Orthorhombic SrY2O4 from first principles

The starting structure is a calculated one from the Alexandria database (agm003452760).

The geometry is from r2SCAN (our DFT code, 500 eV cutoff) under symmetry constraints. Values from PBEsol (our DFT code) and the machine-learned potential MACE-MPA-0+D3(BJ) follow a separate relaxation.

Computing times, on virtual CPUs of a shared AMD EPYC server
Method | k-points | One run
r2SCAN (our DFT code) | 8×8×2 | 98 s on 1 CPU
r2SCAN (VASP) | 8×8×2 | not given
PBEsol (our DFT code) | 8×8×2 | 50 s on 1 CPU
MN15-L (VASP) | 8×8×2 | not given
r2SCAN+D3(BJ) (our DFT code) | 8×8×2 | 49 s on 1 CPU
r2SCANh (our DFT code) | 4×4×1 | 58 s on 1 CPU
HSE06 (our DFT code) | 4×4×1 | 49 s on 1 CPU
MACE-MPA-0+D3(BJ) | n/a | under 1 s on 1 CPU
One run is the wall time to compute the 14-atom cell from scratch, at fixed geometry with those k-points, plus any analysis of its bands, orbitals and charges, which differs between methods. Semilocal runs correct the energies, forces and stresses of r2SCANh (our DFT code) and HSE06 (our DFT code) for a coarse k-mesh, and a single run's time leaves them out.

The crystal is orthorhombic (Cmcm). Its primitive cell in POSCAR format:
SrY2O4
1.0
1.6817 -5.575 0
1.6817 5.575 0
0 0 11.0961
O Sr Y
8 2 4
Direct
0 0 0
0 0 0.5
0.5455 0.4545 0.25
0.4545 0.5455 0.75
0.7355 0.2645 0.6087
0.2645 0.7355 0.3913
0.2645 0.7355 0.1087
0.7355 0.2645 0.8913
0.8872 0.1128 0.25
0.1128 0.8872 0.75
0.6331 0.3669 0.0727
0.3669 0.6331 0.9273
0.3669 0.6331 0.5727
0.6331 0.3669 0.4273

Sr has 6 O at 2.44 to 2.68 Å; Y has 6 O at 2.20 to 2.38 Å.

Formation energy (eV/atom): r2SCAN gives −3.606, PBEsol gives −3.391, MACE-MPA-0+D3(BJ) gives −3.545
Bulk modulus (GPa): PBEsol gives 127, MACE-MPA-0+D3(BJ) gives 124
Shear modulus (GPa): PBEsol gives 61, MACE-MPA-0+D3(BJ) gives 61

At 0 K, PBEsol finds no imaginary vibration at the zone centre.